Relaxed structures: CaTiF5

In CaTiF5, a fraction x of the Ca atoms was replaced by Sr. Every composition used one cell of 14 atoms with 2 of these sites, and the atoms and the lattice relaxed.

CaTiF5 (C2/c), spin-polarized, relaxed in HSE06:
{"group": "C2/c", "cell": {"a": 9.105, "b": 6.628, "c": 7.711, "beta": 114.97}, "sites": [["Ca", "4e", 0, 0.4592, 0.25], ["F", "4e", 0, 0.0928, 0.25], ["F", "8f", 0.0098, 0.2997, 0.9686], ["F", "8f", 0.2287, 0.0187, 0.6178], ["Ti", "4a", 0, 0, 0]]}

SrCaTi2F10 (C2), spin-polarized, relaxed in PBEsol:
{"group": "C2", "cell": {"a": 9.215, "b": 6.675, "c": 7.775, "beta": 114.65}, "sites": [["Ca", "2b", 0, 0.5421, 0.5], ["F", "2a", 0, 0.082, 0], ["F", "2b", 0, 0.9117, 0.5], ["F", "4c", 0.0046, 0.297, 0.709], ["F", "4c", 0.0164, 0.7015, 0.2353], ["F", "4c", 0.2166, 0.9836, 0.8639], ["F", "4c", 0.2321, 0.022, 0.3656], ["Sr", "2a", 0, 0.4561, 0], ["Ti", "4c", 0.0071, 0, 0.2564]]}

SrCaTi2F10 (C2), spin-polarized, relaxed in r2SCAN:
{"group": "C2", "cell": {"a": 9.253, "b": 6.697, "c": 7.804, "beta": 114.77}, "sites": [["Ca", "2b", 0, 0.5428, 0.5], ["F", "2a", 0, 0.0806, 0], ["F", "2b", 0, 0.9122, 0.5], ["F", "4c", 0.0048, 0.2966, 0.7082], ["F", "4c", 0.0171, 0.7018, 0.2354], ["F", "4c", 0.2163, 0.9837, 0.8638], ["F", "4c", 0.2323, 0.0224, 0.3655], ["Sr", "2a", 0, 0.4556, 0], ["Ti", "4c", 0.0073, 0, 0.2566]]}

SrCaTi2F10 (C2), spin-polarized, relaxed in r2SCAN+rVV10:
{"group": "C2", "cell": {"a": 9.221, "b": 6.67, "c": 7.774, "beta": 114.75}, "sites": [["Ca", "2b", 0, 0.5437, 0.5], ["F", "2a", 0, 0.0811, 0], ["F", "2b", 0, 0.911, 0.5], ["F", "4c", 0.0063, 0.297, 0.7084], ["F", "4c", 0.0191, 0.7014, 0.2359], ["F", "4c", 0.2166, 0.9816, 0.8646], ["F", "4c", 0.2327, 0.0245, 0.3659], ["Sr", "2a", 0, 0.4552, 0], ["Ti", "4c", 0.0074, 0, 0.2566]]}

SrTiF5 (C2/c), spin-polarized, relaxed in PBEsol:
{"group": "C2/c", "cell": {"a": 9.386, "b": 6.788, "c": 7.883, "beta": 114.54}, "sites": [["F", "4e", 0, 0.0776, 0.25], ["F", "8f", 0.0106, 0.2929, 0.9725], ["F", "8f", 0.22, 0.0194, 0.6128], ["Sr", "4e", 0, 0.4544, 0.25], ["Ti", "4a", 0, 0, 0]]}

SrTiF5 (C2/c), spin-polarized, relaxed in r2SCAN+rVV10:
{"group": "C2/c", "cell": {"a": 9.403, "b": 6.792, "c": 7.883, "beta": 114.72}, "sites": [["F", "4e", 0, 0.0776, 0.25], ["F", "8f", 0.0124, 0.2926, 0.9723], ["F", "8f", 0.2202, 0.0203, 0.6134], ["Sr", "4e", 0, 0.4536, 0.25], ["Ti", "4a", 0, 0, 0]]}
